Relaxed structures: SrAgBi

Films of SrAgBi were cut with (001) or (010) faces. Each has the bulk's composition, and bare surfaces. Indices refer to the conventional cell of the ordered crystal (Pnma). The in-plane lattice was held at the bulk's, and all atoms relaxed.

SrAgBi (Pnma), relaxed in PBEsol (VASP):
{"group": "Pnma", "cell": {"a": 8.07, "b": 4.928, "c": 8.458}, "sites": [["Ag", "4c", 0.1791, 0.25, 0.4186], ["Bi", "4c", 0.2142, 0.75, 0.593], ["Sr", "4c", 0.0008, 0.25, 0.7899]]}

The (001) surface of SrAgBi (Pnma), 12.7 Å film, relaxed in PBEsol (VASP):
18
Lattice="8.0703 0 0 0 4.9277 0 0 0 25.0145" pbc="T T F"
Sr 4.159 3.696 6.755
Bi 6.246 1.232 7.378
Ag 1.015 1.232 7.805
Ag 6.669 3.696 8.896
Bi 1.75 3.696 9.016
Sr 4.027 1.232 10.051
Sr 8.016 1.232 10.794
Bi 5.772 3.696 11.71
Ag 2.583 3.696 11.801
Ag 5.488 1.232 13.214
Bi 2.299 1.232 13.304
Sr 0.055 3.696 14.22
Sr 4.043 3.696 14.963
Bi 6.32 1.232 15.998
Ag 1.401 1.232 16.119
Ag 7.055 3.696 17.21
Bi 1.824 3.696 17.636
Sr 3.911 1.232 18.26

The (010) surface of SrAgBi (Pnma), 9.9 Å film, relaxed in PBEsol (VASP):
24
Lattice="8.4576 0 0 0 8.0703 0 0 0 20.393" pbc="T T F"
Bi 4.857 1.659 6.358
Bi 7.83 5.694 6.358
Ag 7.477 2.827 6.585
Ag 5.209 6.862 6.585
Sr 2.387 4.021 6.692
Sr 1.841 8.056 6.692
Bi 0.763 2.23 8.919
Bi 3.466 6.266 8.919
Sr 6.663 0.052 8.986
Ag 3.627 1.563 8.959
Sr 6.023 4.087 8.986
Ag 0.601 5.598 8.959
Ag 7.856 2.472 11.434
Sr 2.434 3.983 11.407
Ag 4.83 6.507 11.434
Sr 1.795 8.019 11.407
Bi 4.992 1.805 11.474
Bi 7.694 5.84 11.474
Sr 6.616 0.014 13.701
Sr 6.07 4.049 13.701
Ag 3.248 1.208 13.808
Ag 0.981 5.243 13.808
Bi 0.628 2.376 14.035
Bi 3.601 6.411 14.035
